Relaxed structures: B2Te5

Films of B2Te5 with (100) faces were cut to different thicknesses. Each has the bulk's composition, and bare surfaces. The in-plane lattice was held at the bulk's, and all atoms relaxed.

B2Te5 (I4/m), relaxed in r2SCAN (VASP):
{"group": "I4/m", "cell": {"a": 7.914, "c": 6.15}, "sites": [["B", "4d", 0, 0.5, 0.25], ["Te", "2a", 0, 0, 0], ["Te", "8h", 0.1475, 0.3459, 0.5]]}

The (100) surface of B2Te5 (I4/m), 3.8 Å film, relaxed in r2SCAN (VASP) (doubtful: the cell's symmetry or starting geometry may have kept it from a lower structure):
7
Lattice="6.1499 0 0 0 7.9157 0 0 0 15.5799" pbc="T T F"
Te 3.075 6.743 6.589
Te 0 1.34 6.777
B 1.512 0 7.79
B 4.638 0 7.79
Te 3.075 3.958 7.79
Te 0 6.576 8.803
Te 3.075 1.173 8.991

The (100) surface of B2Te5 (I4/m), 3.8 Å film, relaxed in PBEsol (VASP) (doubtful: the cell's symmetry or starting geometry may have kept it from a lower structure):
7
Lattice="6.0879 0 0 0 7.6469 0 0 0 15.5799" pbc="T T F"
Te 3.044 6.548 6.525
Te 0 1.438 6.912
B 1.5 0 7.79
B 4.588 0 7.79
Te 3.044 3.823 7.79
Te 0 6.209 8.668
Te 3.044 1.098 9.054

The (100) surface of B2Te5 (I4/m), 7.6 Å film, relaxed in r2SCAN (VASP):
14
Lattice="6.1499 0 0 0 7.9157 0 0 0 19.4032" pbc="T T F"
Te 0 1.112 6.492
Te 3.075 6.794 6.632
B 1.538 0.108 7.779
B 4.612 0.108 7.779
Te 3.075 3.985 7.865
Te 0 6.796 8.998
Te 3.075 1.215 9.069
Te 0 2.742 10.334
Te 3.075 5.077 10.405
Te 0 7.888 11.538
B 1.537 3.85 11.624
B 4.613 3.85 11.624
Te 0 5.08 12.771
Te 3.075 2.846 12.911

The (100) surface of B2Te5 (I4/m), 7.6 Å film, relaxed in PBEsol (VASP):
14
Lattice="6.0879 0 0 0 7.6469 0 0 0 19.4032" pbc="T T F"
Te 0 1.164 6.596
Te 3.044 6.574 6.63
B 1.523 0.093 7.834
B 4.565 0.093 7.834
Te 3.044 3.818 7.899
Te 0 6.471 9.007
Te 3.044 1.127 9.201
Te 0 2.697 10.202
Te 3.044 5 10.396
Te 0 0.005 11.504
B 1.521 3.73 11.57
B 4.567 3.73 11.57
Te 3.044 2.659 12.807
Te 0 4.896 12.773

The (100) surface of B2Te5 (I4/m), 11.5 Å film, relaxed in r2SCAN (VASP):
21
Lattice="6.1499 0 0 0 7.9157 0 0 0 23.2266" pbc="T T F"
Te 0 1.26 6.538
Te 3.075 6.835 6.578
B 1.515 0.118 7.741
B 4.635 0.118 7.741
Te 3.075 4.068 7.893
Te 0 6.733 8.847
Te 3.075 1.221 9.052
Te 0 2.804 10.377
Te 3.075 5.195 10.448
Te 0 0 11.613
B 1.516 3.958 11.613
B 4.634 3.958 11.613
Te 3.075 2.721 12.778
Te 0 5.112 12.85
Te 3.075 6.695 14.174
Te 0 1.183 14.379
Te 3.075 3.848 15.334
B 1.515 7.798 15.486
B 4.635 7.798 15.486
Te 3.075 1.081 16.648
Te 0 6.655 16.688

The (100) surface of B2Te5 (I4/m), 11.5 Å film, relaxed in PBEsol (VASP):
21
Lattice="6.0879 0 0 0 7.6469 0 0 0 23.2266" pbc="T T F"
Te 3.044 6.652 6.671
Te 0 1.342 6.762
B 1.499 0.127 7.894
B 4.589 0.127 7.894
Te 3.044 3.935 7.994
Te 0 6.396 8.91
Te 3.044 1.175 9.265
Te 0 2.763 10.296
Te 3.044 5.142 10.543
Te 0 0 11.613
B 1.508 3.823 11.613
B 4.58 3.823 11.613
Te 3.044 2.505 12.683
Te 0 4.884 12.931
Te 3.044 6.472 13.961
Te 0 1.251 14.316
Te 3.044 3.712 15.233
B 1.499 7.52 15.333
B 4.589 7.52 15.333
Te 0 6.305 16.465
Te 3.044 0.994 16.556
